Relaxed structures: AsF4

Hydrostatic pressure was applied to AsF4. The atoms and the lattice relaxed at each pressure.

AsF4 (P1), relaxed in rVV10 (our DFT code):
10
Lattice="4.7557 0.0596 -0.0121 0.4377 4.7655 0.1083 2.3398 1.4054 6.3576" pbc="T T T"
As 5.18 4.747 0.266
F 3.422 4.744 0.355
F 5.002 1.478 1.022
F 2.658 2.548 2.342
F 4.835 3.909 2.615
As 3.607 3.189 3.657
F 2.565 4.597 3.712
F 4.44 1.669 3.838
F 2.202 2.348 4.878
F 4.36 3.76 5.145

AsF4 (P1), relaxed in r2SCAN+D3(BJ) (our DFT code):
10
Lattice="4.8017 0.0669 -0.0517 0.4483 4.7785 0.1211 2.311 1.4369 6.235" pbc="T T T"
As 5.284 4.815 0.184
F 3.576 4.741 0.286
F 5.011 1.478 0.961
F 2.663 2.624 2.298
F 4.827 3.905 2.597
As 3.608 3.222 3.583
F 2.61 4.613 3.653
F 4.365 1.703 3.758
F 2.182 2.414 4.776
F 4.329 3.721 5.062

AsF4 (P1), relaxed in HSE06+D3(BJ) (our DFT code):
10
Lattice="4.7873 -0.0317 0.0016 0.3482 4.8572 0.0752 2.3482 1.3385 6.5808" pbc="T T T"
As 5.13 4.816 0.197
F 3.418 4.782 0.258
F 4.955 1.429 0.967
F 2.588 2.502 2.596
F 4.663 3.934 2.705
As 3.6 3.167 3.783
F 4.447 1.702 3.894
F 2.511 4.465 3.961
F 2.289 2.229 5.104
F 4.378 3.694 5.211

AsF4 (P1), relaxed in vdW-DF-C09 (SIESTA):
10
Lattice="4.6911 0.1029 -0.0588 0.4754 4.6528 0.0675 2.2575 1.3577 5.746" pbc="T T T"
As 5.103 4.537 0.205
F 3.358 4.766 0.375
F 5.118 1.338 0.996
F 2.696 2.523 1.819
F 4.911 3.736 2.303
F 2.574 4.622 3.165
As 3.485 3.114 3.269
F 4.263 1.565 3.532
F 2.021 2.462 4.312
F 4.248 3.726 4.747

AsF4 (P1), at 1.5 GPa, relaxed in rVV10 (our DFT code):
10
Lattice="4.6725 0.1266 -0.0763 0.496 4.6317 0.1348 2.2335 1.4474 6.0771" pbc="T T T"
As 5.166 4.613 0.308
F 3.411 4.673 0.349
F 4.966 1.502 0.977
F 2.624 2.553 2.104
F 4.811 3.851 2.483
As 3.497 3.162 3.49
F 2.523 4.616 3.453
F 4.333 1.648 3.676
F 2.11 2.402 4.619
F 4.249 3.764 4.968

AsF4 (P1), at 1.5 GPa, relaxed in r2SCAN+D3(BJ) (our DFT code):
10
Lattice="4.6605 0.0904 -0.077 0.4582 4.6436 0.113 2.2152 1.4091 5.9765" pbc="T T T"
As 5.127 4.64 0.196
F 3.418 4.684 0.314
F 4.948 1.433 0.954
F 2.59 2.543 2.088
F 4.742 3.793 2.445
As 3.476 3.138 3.416
F 2.514 4.555 3.414
F 4.241 1.627 3.616
F 2.074 2.399 4.548
F 4.203 3.681 4.876

AsF4 (P1), at 1.5 GPa, relaxed in HSE06+D3(BJ) (our DFT code):
10
Lattice="4.6513 0.037 -0.0414 0.4045 4.6726 0.1097 2.2449 1.3783 6.1999" pbc="T T T"
As 5.054 4.627 0.244
F 3.344 4.658 0.302
F 4.884 1.419 0.964
F 2.541 2.49 2.296
F 4.637 3.833 2.526
As 3.477 3.115 3.566
F 2.456 4.477 3.638
F 4.31 1.646 3.708
F 2.164 2.295 4.765
F 4.244 3.672 4.991

AsF4 (P1), at 1.5 GPa, relaxed in vdW-DF-C09 (SIESTA):
10
Lattice="4.6233 0.1276 -0.0946 0.4919 4.5691 0.0688 2.1829 1.3557 5.6975" pbc="T T T"
As 5.061 4.445 0.216
F 3.311 4.679 0.342
F 5.031 1.371 0.952
F 2.638 2.499 1.768
F 4.85 3.707 2.267
F 2.522 4.594 3.113
As 3.409 3.078 3.233
F 4.206 1.539 3.472
F 1.968 2.439 4.264
F 4.186 3.695 4.7

AsF4 (P1), at 3 GPa, relaxed in rVV10 (our DFT code):
10
Lattice="4.6245 0.1798 -0.1453 0.545 4.5194 0.1443 2.1348 1.4607 5.9635" pbc="T T T"
F 3.397 4.596 0.319
As 5.134 4.406 0.46
F 4.928 1.495 0.917
F 2.611 2.549 1.959
F 4.795 3.829 2.383
F 2.51 4.628 3.265
As 3.369 3.118 3.438
F 4.292 1.657 3.56
F 2.058 2.438 4.469
F 4.185 3.786 4.846

AsF4 (P1), at 3 GPa, relaxed in HSE06+D3(BJ) (our DFT code):
10
Lattice="4.6103 0.1286 -0.1981 0.49 4.5364 0.1149 2.0457 1.4125 5.9551" pbc="T T T"
F 3.297 4.601 0.266
As 4.966 4.315 0.459
F 4.853 1.353 0.868
F 2.535 2.529 1.983
F 4.643 3.817 2.267
F 2.451 4.553 3.246
As 3.282 3.079 3.418
F 4.245 1.694 3.466
F 2.076 2.414 4.45
F 4.165 3.759 4.707

AsF4 (P1), at 3 GPa, relaxed in vdW-DF-C09 (SIESTA):
10
Lattice="4.5663 0.1306 -0.1083 0.4885 4.5122 0.0491 2.1355 1.3165 5.6368" pbc="T T T"
As 4.987 4.372 0.174
F 3.239 4.617 0.316
F 4.962 1.359 0.92
F 2.593 2.459 1.718
F 4.798 3.659 2.219
F 2.48 4.548 3.073
As 3.362 3.028 3.185
F 4.157 1.492 3.419
F 1.925 2.402 4.209
F 4.147 3.641 4.649

AsF4 (P1), at 4.5 GPa, relaxed in rVV10 (our DFT code):
10
Lattice="4.5691 0.1749 -0.1542 0.5356 4.4813 0.1184 2.094 1.4176 5.8537" pbc="T T T"
F 3.325 4.561 0.294
As 5.068 4.373 0.366
F 4.881 1.478 0.893
F 2.565 2.507 1.881
F 4.746 3.765 2.322
F 2.469 4.584 3.197
As 3.336 3.077 3.349
F 4.223 1.598 3.493
F 2.001 2.407 4.384
F 4.138 3.728 4.773

AsF4 (P1), at 4.5 GPa, relaxed in r2SCAN+D3(BJ) (our DFT code):
10
Lattice="4.5233 0.1046 -0.1293 0.4611 4.4894 0.1033 2.0807 1.3705 5.7283" pbc="T T T"
As 4.91 4.335 0.316
F 3.219 4.588 0.323
F 4.848 1.344 0.908
F 2.514 2.471 1.854
F 4.635 3.69 2.256
F 2.423 4.499 3.155
As 3.285 3.028 3.274
F 4.133 1.565 3.423
F 1.971 2.376 4.298
F 4.092 3.646 4.656

AsF4 (P1), at 4.5 GPa, relaxed in HSE06+D3(BJ) (our DFT code):
10
Lattice="4.5347 0.0893 -0.1103 0.4478 4.5103 0.1226 2.1082 1.3901 5.8309" pbc="T T T"
F 3.224 4.586 0.338
As 4.913 4.35 0.374
F 4.837 1.35 0.926
F 2.511 2.476 1.958
F 4.605 3.73 2.306
F 2.415 4.491 3.256
As 3.301 3.042 3.356
F 4.18 1.605 3.48
F 2.033 2.358 4.402
F 4.117 3.671 4.718

AsF4 (P1), at 4.5 GPa, relaxed in vdW-DF-C09 (SIESTA):
10
Lattice="4.5223 0.1416 -0.1394 0.4961 4.4604 0.0453 2.0767 1.3059 5.5936" pbc="T T T"
As 4.943 4.301 0.163
F 3.197 4.566 0.29
F 4.902 1.364 0.877
F 2.548 2.439 1.676
F 4.75 3.633 2.179
F 2.442 4.524 3.031
As 3.309 2.999 3.152
F 4.118 1.472 3.365
F 1.888 2.386 4.169
F 4.106 3.618 4.605

AsF4 (P1), at 6 GPa, relaxed in rVV10 (our DFT code):
10
Lattice="4.5267 0.1751 -0.1674 0.5319 4.446 0.0986 2.0555 1.385 5.7737" pbc="T T T"
As 5.014 4.335 0.301
F 3.271 4.529 0.273
F 4.84 1.464 0.868
F 2.531 2.476 1.819
F 4.709 3.718 2.271
F 2.438 4.55 3.14
As 3.304 3.043 3.284
F 4.171 1.556 3.438
F 1.957 2.386 4.318
F 4.101 3.686 4.714

AsF4 (P1), at 6 GPa, relaxed in r2SCAN+D3(BJ) (our DFT code):
10
Lattice="4.4806 0.1151 -0.1523 0.4675 4.4436 0.0842 2.0329 1.3411 5.658" pbc="T T T"
As 4.86 4.282 0.264
F 3.172 4.546 0.294
F 4.801 1.337 0.873
F 2.482 2.443 1.792
F 4.601 3.647 2.202
F 2.394 4.469 3.094
As 3.248 2.995 3.216
F 4.087 1.529 3.367
F 1.928 2.357 4.233
F 4.056 3.61 4.596

AsF4 (P1), at 6 GPa, relaxed in HSE06+D3(BJ) (our DFT code):
10
Lattice="4.4881 0.1013 -0.1339 0.4551 4.4623 0.0996 2.0581 1.3562 5.7426" pbc="T T T"
As 4.862 4.296 0.313
F 3.175 4.545 0.307
F 4.792 1.339 0.891
F 2.478 2.448 1.881
F 4.573 3.681 2.243
F 2.386 4.46 3.18
As 3.26 3.007 3.284
F 4.125 1.563 3.414
F 1.982 2.34 4.321
F 4.076 3.631 4.647

AsF4 (P1), at 6 GPa, relaxed in vdW-DF-C09 (SIESTA):
10
Lattice="4.482 0.1524 -0.1609 0.5036 4.4144 0.0393 2.0318 1.2927 5.55" pbc="T T T"
As 4.902 4.253 0.133
F 3.156 4.522 0.272
F 4.846 1.369 0.848
F 2.515 2.417 1.64
F 4.716 3.603 2.146
F 2.415 4.5 2.994
As 3.274 2.974 3.115
F 4.081 1.448 3.324
F 1.855 2.37 4.131
F 4.072 3.591 4.567
